Relaxed structures: La9Al3N2

In La9Al3N2, one Al atom in 6 (site 2 of 2) was replaced by Ga or Cd. All runs used one cell of 28 atoms, in which the atoms and the lattice relaxed.

La9Al3N2 (P-3m1), relaxed in r2SCAN:
{"group": "P-3m1", "cell": {"a": 7.186, "c": 8.824}, "sites": [["Al", "1a", 0, 0, 0], ["Al", "2d", "1/3", "2/3", 0.6678], ["La", "3e", 0, 0.5, 0], ["La", "6i", 0.1684, 0.3368, 0.3274], ["N", "2d", "1/3", "2/3", 0.1755]]}

La9Al3N2 (P-3m1), relaxed in PBEsol:
{"group": "P-3m1", "cell": {"a": 7.045, "c": 8.661}, "sites": [["Al", "1a", 0, 0, 0], ["Al", "2d", "1/3", "2/3", 0.6674], ["La", "3e", 0, 0.5, 0], ["La", "6i", 0.167, 0.334, 0.3276], ["N", "2d", "1/3", "2/3", 0.1787]]}

Ga substituting for Al (site 2 of 2) in La9Al3N2 (P-3m1), 1 in 6, relaxed in r2SCAN:
28
Lattice="7.1758 0 0 -3.5879 6.2144 0 0 0 17.621" pbc="T T T"
Al 0 0 0.012
La 3.588 -0.001 0.006
La -1.793 3.107 0.006
La 1.793 3.107 0.006
N 0 4.143 1.552
La 0 2.096 2.903
Al 3.588 2.071 2.938
La -1.773 5.166 2.903
La 1.773 5.166 2.903
La 1.81 1.045 5.92
La 5.366 1.045 5.92
Ga 0 4.143 5.887
La 3.588 4.125 5.92
N 3.588 2.071 7.252
Al 0 0 8.802
La -1.792 3.108 8.797
La 1.792 3.108 8.797
La 0 6.212 8.797
N 0 4.143 10.345
La 0 2.091 11.689
Al 3.588 2.071 11.729
La -1.777 5.169 11.689
La 1.777 5.169 11.689
La 1.809 1.044 14.74
La 5.367 1.044 14.74
Al 0 4.143 14.695
La 3.588 4.126 14.74
N 3.588 2.071 16.073

Ga substituting for Al (site 2 of 2) in La9Al3N2 (P-3m1), 1 in 6, relaxed in PBEsol:
28
Lattice="7.0362 0 0 -3.5181 6.0936 0 0 0 17.2953" pbc="T T T"
Al 0 0 0.012
La -1.758 3.047 0.006
La 1.758 3.047 0.006
La 0 6.093 0.006
N 0 4.062 1.551
La 0 2.041 2.854
Al 3.518 2.031 2.886
La -1.751 5.073 2.854
La 1.751 5.073 2.854
La 1.759 1.016 5.809
La 5.277 1.016 5.809
Ga 0 4.062 5.777
La 3.518 4.062 5.809
N 3.518 2.031 7.089
Al 0 0 8.641
La -1.756 3.049 8.632
La 1.756 3.049 8.632
La 0 6.09 8.632
N 0 4.062 10.182
La 0 2.034 11.473
Al 3.518 2.031 11.515
La -1.757 5.077 11.473
La 1.757 5.077 11.473
Al 0 4.062 14.42
La 1.76 1.016 14.466
La 5.276 1.016 14.466
La 3.518 4.061 14.466
N 3.518 2.031 15.75

Cd substituting for Al (site 2 of 2) in La9Al3N2 (P-3m1), 1 in 6, relaxed in r2SCAN:
28
Lattice="7.196 0 0 -3.598 6.2319 0 0 0 17.6916" pbc="T T T"
Al 0 0 -0.002
N 0 4.155 1.571
La 0 2.07 2.833
La -1.805 5.197 2.833
La 1.805 5.197 2.833
Al 3.598 2.077 2.931
Cd 0 4.155 5.9
La 1.83 1.057 5.963
La 5.366 1.057 5.963
La 3.598 4.118 5.963
N 3.598 2.077 7.322
Al 0 0 8.85
La 3.598 0.013 8.887
La 1.811 3.109 8.887
La 5.385 3.109 8.887
N 0 4.155 10.423
La 0 2.097 11.751
Al 3.598 2.077 11.775
La -1.782 5.183 11.751
La 1.782 5.183 11.751
La 1.822 1.052 14.79
La 5.374 1.052 14.79
La 3.598 4.129 14.79
Al 0 4.155 14.753
N 3.598 2.077 16.14
La 3.598 0.007 17.68
La 1.805 3.112 17.68
La 5.391 3.112 17.68

Cd substituting for Al (site 2 of 2) in La9Al3N2 (P-3m1), 1 in 6, relaxed in PBEsol:
28
Lattice="7.0507 0 0 -3.5254 6.1061 0 0 0 17.3627" pbc="T T T"
N 0 4.071 1.568
La 0 2.009 2.788
La -1.786 5.102 2.788
La 1.786 5.102 2.788
Al 3.525 2.035 2.878
La 1.778 1.026 5.846
La 5.273 1.026 5.846
Cd 0 4.071 5.779
La 3.525 4.053 5.846
N 3.525 2.035 7.158
Al 0 0 8.689
La 3.525 0.012 8.716
La 1.773 3.047 8.716
La 5.278 3.047 8.716
N 0 4.071 10.252
La 0 2.04 11.538
La -1.759 5.086 11.538
La 1.759 5.086 11.538
Al 3.525 2.035 11.561
La 1.768 1.021 14.515
La 5.283 1.021 14.515
Al 0 4.071 14.475
La 3.525 4.065 14.515
N 3.525 2.035 15.808
Al 0 0 17.36
La 3.525 0.005 17.354
La 1.767 3.051 17.354
La 5.284 3.051 17.354
